Relaxed structures: Ge3Si7

Biaxial strain was applied to Ge3Si7 in the (001) plane. Positive strain is tensile. The atoms and the rest of the lattice relaxed, so that the only stress is the imposed one.

Ge3Si7 (Imm2), relaxed in r2SCAN (our DFT code):
{"group": "Imm2", "cell": {"a": 3.896, "b": 19.451, "c": 5.5}, "sites": [["Ge", "2a", 0, 0, 0.2459], ["Ge", "4d", 0, 0.3008, 0.5025], ["Si", "2b", 0, 0.5, 0.4918], ["Si", "4d", 0, 0.1003, 0.502], ["Si", "4d", 0, 0.199, 0.2557], ["Si", "4d", 0, 0.4009, 0.246]]}

Ge3Si7 (Imm2), -1.5% biaxial strain in the (001) plane, relaxed in r2SCAN (our DFT code):
{"group": "Imm2", "cell": {"a": 3.838, "b": 19.161, "c": 5.559}, "sites": [["Ge", "2b", 0, 0.5, 0.2459], ["Ge", "4d", 0, 0.1992, 0.5025], ["Si", "2a", 0, 0, 0.492], ["Si", "4d", 0, 0.0991, 0.246], ["Si", "4d", 0, 0.301, 0.2556], ["Si", "4d", 0, 0.3997, 0.5019]]}

Ge3Si7 (Imm2), -1.5% biaxial strain in the (001) plane, relaxed in PBE (GPAW):
{"group": "Imm2", "cell": {"a": 3.874, "b": 19.341, "c": 5.612}, "sites": [["Ge", "2a", 0, 0, 0.7551], ["Ge", "4d", 0, 0.301, 0.497], ["Si", "2b", 0, 0.5, 0.5102], ["Si", "4d", 0, 0.1003, 0.4975], ["Si", "4d", 0, 0.1987, 0.7428], ["Si", "4d", 0, 0.4012, 0.7551]]}

Ge3Si7 (Imm2), +1.5% biaxial strain in the (001) plane, relaxed in r2SCAN (our DFT code):
{"group": "Imm2", "cell": {"a": 3.954, "b": 19.744, "c": 5.44}, "sites": [["Ge", "2a", 0, 0, 0.2458], ["Ge", "4d", 0, 0.3007, 0.5026], ["Si", "2b", 0, 0.5, 0.4915], ["Si", "4d", 0, 0.1003, 0.502], ["Si", "4d", 0, 0.199, 0.2558], ["Si", "4d", 0, 0.401, 0.2459]]}

Ge3Si7 (Imm2), +1.5% biaxial strain in the (001) plane, relaxed in PBE (GPAW):
{"group": "Imm2", "cell": {"a": 3.992, "b": 19.93, "c": 5.49}, "sites": [["Ge", "2a", 0, 0, 0.2447], ["Ge", "4d", 0, 0.301, 0.5032], ["Si", "2b", 0, 0.5, 0.4894], ["Si", "4d", 0, 0.1003, 0.5026], ["Si", "4d", 0, 0.1987, 0.2574], ["Si", "4d", 0, 0.4012, 0.2448]]}

Ge3Si7 (Imm2), +3% biaxial strain in the (001) plane, relaxed in r2SCAN (our DFT code):
{"group": "Imm2", "cell": {"a": 4.013, "b": 20.036, "c": 5.381}, "sites": [["Ge", "2b", 0, 0.5, 0.2456], ["Ge", "4d", 0, 0.1993, 0.5027], ["Si", "2a", 0, 0, 0.4912], ["Si", "4d", 0, 0.099, 0.2458], ["Si", "4d", 0, 0.301, 0.256], ["Si", "4d", 0, 0.3997, 0.5021]]}

Ge3Si7 (Imm2), +3% biaxial strain in the (001) plane, relaxed in PBE (GPAW):
{"group": "Imm2", "cell": {"a": 4.051, "b": 20.225, "c": 5.429}, "sites": [["Ge", "2a", 0, 0, 0.2446], ["Ge", "4d", 0, 0.301, 0.5033], ["Si", "2b", 0, 0.5, 0.4891], ["Si", "4d", 0, 0.1004, 0.5026], ["Si", "4d", 0, 0.1987, 0.2576], ["Si", "4d", 0, 0.4013, 0.2447]]}

Ge3Si7 (Imm2), +3% biaxial strain in the (001) plane, other dimensions held, relaxed in r2SCAN (our DFT code):
{"group": "Imm2", "cell": {"a": 4.013, "b": 20.036, "c": 5.5}, "sites": [["Ge", "2a", 0, 0, 0.2455], ["Ge", "4d", 0, 0.3008, 0.5028], ["Si", "2b", 0, 0.5, 0.4912], ["Si", "4d", 0, 0.1003, 0.502], ["Si", "4d", 0, 0.1989, 0.2561], ["Si", "4d", 0, 0.401, 0.2458]]}

Ge3Si7 (Imm2), +3% biaxial strain in the (001) plane, other dimensions held, relaxed in PBE (GPAW):
{"group": "Imm2", "cell": {"a": 4.051, "b": 20.225, "c": 5.551}, "sites": [["Ge", "2a", 0, 0, 0.7555], ["Ge", "4d", 0, 0.301, 0.4965], ["Si", "2b", 0, 0.5, 0.511], ["Si", "4d", 0, 0.1004, 0.4975], ["Si", "4d", 0, 0.1987, 0.7424], ["Si", "4d", 0, 0.4013, 0.7553]]}
